Relaxed structures: C3H6N8

Hydrostatic pressure was applied to C3H6N8. The atoms and the lattice relaxed at each pressure.

C3H6N8 (P-1), at 0.5 GPa, relaxed in r2SCAN+D3(BJ):
{"group": "P-1", "cell": {"a": 6.098, "b": 6.926, "c": 7.851, "alpha": 78.28, "beta": 68.51, "gamma": 64.13}, "sites": [["C", "2i", 0.0244, 0.1661, 0.7555], ["C", "2i", 0.2342, 0.293, 0.2884], ["C", "2i", 0.3241, 0.247, 0.545], ["H", "2i", 0.1738, 0.2928, 0.0492], ["H", "2i", 0.2051, 0.9561, 0.0408], ["H", "2i", 0.2374, 0.7431, 0.6883], ["H", "2i", 0.2878, 0.8742, 0.2394], ["H", "2i", 0.4275, 0.4934, 0.7168], ["H", "2i", 0.4362, 0.34, 0.0307], ["N", "2i", 0.0453, 0.2457, 0.4137], ["N", "2i", 0.1091, 0.2171, 0.5725], ["N", "2i", 0.1896, 0.1607, 0.831], ["N", "2i", 0.1977, 0.8601, 0.1589], ["N", "2i", 0.2633, 0.3385, 0.1105], ["N", "2i", 0.3851, 0.6483, 0.7389], ["N", "2i", 0.3871, 0.213, 0.6937], ["N", "2i", 0.4043, 0.3012, 0.3622]]}

C3H6N8 (P-1), at 0.5 GPa, relaxed in rVV10:
{"group": "P-1", "cell": {"a": 6.116, "b": 6.948, "c": 7.906, "alpha": 78.39, "beta": 68.58, "gamma": 64.5}, "sites": [["C", "2i", 0.0224, 0.1673, 0.7567], ["C", "2i", 0.2356, 0.2932, 0.2884], ["C", "2i", 0.325, 0.2469, 0.5454], ["H", "2i", 0.1742, 0.2937, 0.0486], ["H", "2i", 0.2071, 0.9572, 0.04], ["H", "2i", 0.2352, 0.7403, 0.683], ["H", "2i", 0.293, 0.8713, 0.2379], ["H", "2i", 0.4236, 0.4922, 0.7182], ["H", "2i", 0.4402, 0.3382, 0.0297], ["N", "2i", 0.0447, 0.2461, 0.4135], ["N", "2i", 0.1082, 0.2173, 0.5733], ["N", "2i", 0.1884, 0.1623, 0.8324], ["N", "2i", 0.2014, 0.8583, 0.157], ["N", "2i", 0.265, 0.3393, 0.1101], ["N", "2i", 0.3801, 0.649, 0.738], ["N", "2i", 0.3884, 0.2136, 0.6943], ["N", "2i", 0.4067, 0.3008, 0.3628]]}

C3H6N8 (P-1), at 1.5 GPa, relaxed in r2SCAN+D3(BJ):
{"group": "P-1", "cell": {"a": 6.033, "b": 6.795, "c": 7.791, "alpha": 82.26, "beta": 68.17, "gamma": 64.4}, "sites": [["C", "2i", 0.1854, 0.8386, 0.7552], ["C", "2i", 0.4313, 0.2461, 0.4579], ["C", "2i", 0.4788, 0.2968, 0.7132], ["H", "2i", 0.0222, 0.7405, 0.3009], ["H", "2i", 0.0754, 0.4856, 0.2868], ["H", "2i", 0.1657, 0.0449, 0.0366], ["H", "2i", 0.1702, 0.1208, 0.238], ["H", "2i", 0.2259, 0.3543, 0.9726], ["H", "2i", 0.4588, 0.7048, 0.0459], ["N", "2i", 0.0335, 0.3593, 0.7434], ["N", "2i", 0.0641, 0.1369, 0.1573], ["N", "2i", 0.2832, 0.7538, 0.4138], ["N", "2i", 0.2971, 0.3048, 0.6409], ["N", "2i", 0.3207, 0.7855, 0.5715], ["N", "2i", 0.348, 0.8453, 0.829], ["N", "2i", 0.4001, 0.2103, 0.3098], ["N", "2i", 0.4057, 0.3456, 0.8911]]}

C3H6N8 (P-1), at 1.5 GPa, relaxed in rVV10:
{"group": "P-1", "cell": {"a": 6.062, "b": 6.849, "c": 7.849, "alpha": 82.38, "beta": 68.25, "gamma": 64.21}, "sites": [["C", "2i", 0.1848, 0.8371, 0.7561], ["C", "2i", 0.4307, 0.2464, 0.4574], ["C", "2i", 0.4769, 0.2969, 0.7134], ["H", "2i", 0.0253, 0.7392, 0.3067], ["H", "2i", 0.0806, 0.4849, 0.2847], ["H", "2i", 0.1683, 0.0432, 0.0367], ["H", "2i", 0.172, 0.1225, 0.2374], ["H", "2i", 0.224, 0.3516, 0.9737], ["H", "2i", 0.4603, 0.7036, 0.0456], ["N", "2i", 0.0298, 0.358, 0.7427], ["N", "2i", 0.0655, 0.1389, 0.1561], ["N", "2i", 0.2835, 0.754, 0.4131], ["N", "2i", 0.2952, 0.305, 0.6404], ["N", "2i", 0.3203, 0.7854, 0.572], ["N", "2i", 0.3481, 0.843, 0.8306], ["N", "2i", 0.3989, 0.2116, 0.3088], ["N", "2i", 0.403, 0.3466, 0.8915]]}
